Computed properties of MgZnSn4O10 (Amm2)

MgZnSn4O10 was derived from MgGe2O5 (Cmcm; itself made from MgTi2O5 by substitution) by replacing 50% of the Mg by Zn in an ordered pattern, then replacing Ge by Sn.

How was it computed?
PBE: plane-wave DFT, gave the structure
HSE03: hybrid DFT, at the PBE geometry
SevenNet-0: machine-learned potential, relaxed for itself

Computing times, on virtual CPUs of a shared Intel Xeon (Granite Rapids) server
Method | k-points | One run
PBE | 3×7×7 | 3.4 min on 1 CPU
r2SCAN | 3×7×7 | 2.4 min on 1 CPU
HSE03 | 1×4×4 | 5.1 min on 1 CPU
SevenNet-0 | n/a | 1.2 s on 1 CPU
One run is the wall time to compute the 16-atom cell from scratch, at fixed geometry with those k-points, plus any analysis of its bands, orbitals and charges, which differs between methods.

Where are the atoms?
Orthorhombic, Amm2 (No. 38), with a = 10.370 Å, b = 3.991 Å, c = 10.478 Å
O 4c (0.1896, 0, 0.3060), 4c (0.3159, 0, 0.6953), 4c (0.1367, 0, 0.0515), 4c (0.3651, 0, 0.9488), 2a (0, 0, 0.7757), 2b (1/2, 0, 0.2263)
Zn 2a (0, 0, 0.1828)
Mg 2b (1/2, 0, 0.8132)
Sn 4c (0.1841, 0, 0.8640), 4c (0.3176, 0, 0.1355)

What does the calculation predict?
Property | Method and value
Band gap (eV) | PBE gives 1.29, HSE03 gives 2.62
Formation energy (eV/atom) | PBE gives −1.682, SevenNet-0 gives −1.747
Volume per atom (Å³) | PBE gives 13.55, SevenNet-0 gives 13.59
Bulk modulus (GPa) | PBE gives 134, SevenNet-0 gives 133
Harmonic-mean electron mass (m_e) | PBE gives 0.236
Shear modulus (GPa) | PBE gives 55, SevenNet-0 gives 48

In PBE the gap is indirect; the valence edge is mainly O p; the conduction edge is mainly Sn s and O s. The force field rigid-ion Morse disagrees on the shear modulus, giving 71 GPa.

What is known of its stability?
At 0 K, PBE finds no imaginary vibration at the zone centre.